Cr2NbC3 (P-3m1)

This crystal was built from Ta2VC3 (P-3m1; itself made from TaC by substitution) by replacing V by Nb, then replacing Ta by Cr.

Method
The geometry is from PBE (GPAW, 550 eV cutoff) under symmetry constraints. Values from the machine-learned potential SevenNet-0 follow a separate relaxation.

Computing times, on virtual CPUs of a shared server
Method | k-points | Work | Runs | Total CPU time
PBE (GPAW) | 12×12×5 | 5 cells of 6 atoms, relaxed | 31 | 2.2 h
SevenNet-0 | n/a | 5 cells of 6 atoms, relaxed, some with phonons and elastic constants | 101 | 0.8 min
This crystal was computed as one of a series. A total includes any relaxation, mostly from another method's geometry, and further runs for band edges, spin states, other properties or references, whose cells and meshes can differ.

The formation energy's elemental references include diamond-cubic C. The density of states is a broadened average over interpolated bands, and can be 20% or more from the value at the Fermi level itself. Bulk Cr2NbC3 was computed with parallel spins. At its relaxed geometry under PBE, the lower of two antiparallel starts ends about 20 meV per magnetic atom higher, and no other order was tried.

Structure
{"space_group": "P-3m1 (No. 164)", "abc_angstrom": [3.044, 3.044, 7.146], "angles": [90, 90, 120], "sites": [["C", "2d", 0.3333, 0.6667, 0.3147], ["C", "1a", 0, 0, 0], ["Nb", "1b", 0, 0, 0.5], ["Cr", "2d", 0.6667, 0.3333, 0.1597]]}

Properties
Property | Method and value
Formation energy (eV/atom) | PBE gives −0.096, SevenNet-0 gives −0.094
Spin moment per atom (μB) | PBE gives 0.47
Volume per atom (Å³) | PBE gives 9.56, SevenNet-0 gives 9.44
Bulk modulus (GPa) | SevenNet-0 gives 306
Density of states at E_F (states/eV per atom) | PBE gives 0.79

It has no band gap in PBE, and the states at the Fermi level are mainly Cr d.

Stability
At 0 K, SevenNet-0 finds it unstable, with imaginary vibration in a supercell of 24 atoms (down to 54i cm⁻¹).